Relaxed structures: BaNi3

Films of BaNi3 were cut with (10-10) or (11-20) faces. Each has the bulk's composition, and bare surfaces. The in-plane lattice was held at the bulk's, and all atoms relaxed.

The (10-10) surface of BaNi3 (P63/mmc), 10.6 Å film, relaxed in r2SCAN:
24
Lattice="4.0834 0 0 0 10.6367 0 0 0 22.3829" pbc="T T F"
Ba 0 2.659 6.425
Ni 0 5.448 6.634
Ni 0 10.508 6.634
Ni 2.042 0.196 7.71
Ni 2.042 5.122 7.71
Ba 0 7.978 8.408
Ni 0 0.292 8.884
Ni 0 5.026 8.884
Ni 2.042 5.534 10.019
Ni 2.042 10.421 10.019
Ba 2.042 2.659 10.158
Ni 0 0 11.191
Ni 0 5.318 11.191
Ba 2.042 7.978 12.225
Ni 2.042 0.216 12.364
Ni 2.042 5.102 12.364
Ni 0 5.611 13.499
Ni 0 10.344 13.499
Ba 0 2.659 13.975
Ni 2.042 5.515 14.673
Ni 2.042 10.441 14.673
Ni 0 0.129 15.749
Ni 0 5.189 15.749
Ba 0 7.978 15.958

The (10-10) surface of BaNi3 (P63/mmc), 10.6 Å film, relaxed in PBEsol:
24
Lattice="4.0628 0 0 0 10.4545 0 0 0 22.3829" pbc="T T F"
Ba 0 2.614 6.471
Ni 0 5.363 6.647
Ni 0 10.318 6.647
Ni 2.031 0.203 7.722
Ni 2.031 5.024 7.722
Ba 0 7.841 8.477
Ni 0 0.307 8.892
Ni 0 4.92 8.892
Ni 2.031 5.456 10.023
Ni 2.031 10.226 10.023
Ba 2.031 2.614 10.141
Ni 0 0 11.191
Ni 0 5.227 11.191
Ba 2.031 7.841 12.242
Ni 2.031 0.229 12.36
Ni 2.031 4.999 12.36
Ni 0 5.535 13.491
Ni 0 10.147 13.491
Ba 0 2.614 13.906
Ni 2.031 5.43 14.661
Ni 2.031 10.251 14.661
Ni 0 0.136 15.736
Ni 0 5.091 15.736
Ba 0 7.841 15.912

The (11-20) surface of BaNi3 (P63/mmc), 10.2 Å film, relaxed in r2SCAN:
40
Lattice="10.6367 0 0 0 7.0726 0 0 0 21.1258" pbc="T T F"
Ba 7.978 1.259 6.044
Ba 2.659 5.813 6.044
Ni 0.175 1.175 6.582
Ni 5.143 1.175 6.582
Ni 0 3.536 6.597
Ni 5.318 3.536 6.597
Ni 5.494 5.897 6.582
Ni 10.461 5.897 6.582
Ba 2.659 2.309 8.343
Ba 7.978 4.764 8.343
Ni 0 0 8.56
Ni 5.318 0 8.56
Ni 5.584 2.353 8.553
Ni 10.371 2.353 8.553
Ni 0.265 4.719 8.553
Ni 5.053 4.719 8.553
Ni 0.207 1.191 10.563
Ni 5.111 1.191 10.563
Ba 7.978 1.206 10.563
Ni 0 3.536 10.563
Ni 5.318 3.536 10.563
Ba 2.659 5.866 10.563
Ni 5.526 5.882 10.563
Ni 10.429 5.882 10.563
Ni 0 0 12.566
Ni 5.318 0 12.566
Ni 5.584 2.353 12.573
Ni 10.371 2.353 12.573
Ni 0.265 4.719 12.573
Ni 5.053 4.719 12.573
Ba 2.659 2.309 12.783
Ba 7.978 4.764 12.783
Ni 0.175 1.175 14.543
Ni 5.143 1.175 14.543
Ni 0 3.536 14.529
Ni 5.318 3.536 14.529
Ni 5.494 5.897 14.543
Ni 10.461 5.897 14.543
Ba 7.978 1.259 15.082
Ba 2.659 5.813 15.082

The (11-20) surface of BaNi3 (P63/mmc), 10.2 Å film, relaxed in PBEsol:
40
Lattice="10.4545 0 0 0 7.037 0 0 0 21.1258" pbc="T T F"
Ba 7.841 1.256 6.149
Ba 2.614 5.781 6.149
Ni 0.2 1.169 6.588
Ni 5.027 1.169 6.588
Ni 0 3.519 6.603
Ni 5.227 3.519 6.603
Ni 5.427 5.868 6.588
Ni 10.255 5.868 6.588
Ba 2.614 2.301 8.383
Ba 7.841 4.736 8.383
Ni 0 0 8.565
Ni 5.227 0 8.565
Ni 5.504 2.341 8.557
Ni 10.178 2.341 8.557
Ni 0.277 4.696 8.557
Ni 4.951 4.696 8.557
Ni 0.216 1.185 10.563
Ni 5.011 1.185 10.563
Ba 7.841 1.196 10.563
Ni 0 3.519 10.563
Ni 5.227 3.519 10.563
Ba 2.614 5.841 10.563
Ni 5.443 5.852 10.563
Ni 10.239 5.852 10.563
Ni 0 0 12.561
Ni 5.227 0 12.561
Ni 5.504 2.341 12.569
Ni 10.178 2.341 12.569
Ni 0.277 4.696 12.569
Ni 4.951 4.696 12.569
Ba 2.614 2.301 12.743
Ba 7.841 4.736 12.743
Ni 0.2 1.169 14.538
Ni 5.027 1.169 14.538
Ni 0 3.519 14.523
Ni 5.227 3.519 14.523
Ni 5.427 5.868 14.538
Ni 10.255 5.868 14.538
Ba 7.841 1.256 14.977
Ba 2.614 5.781 14.977
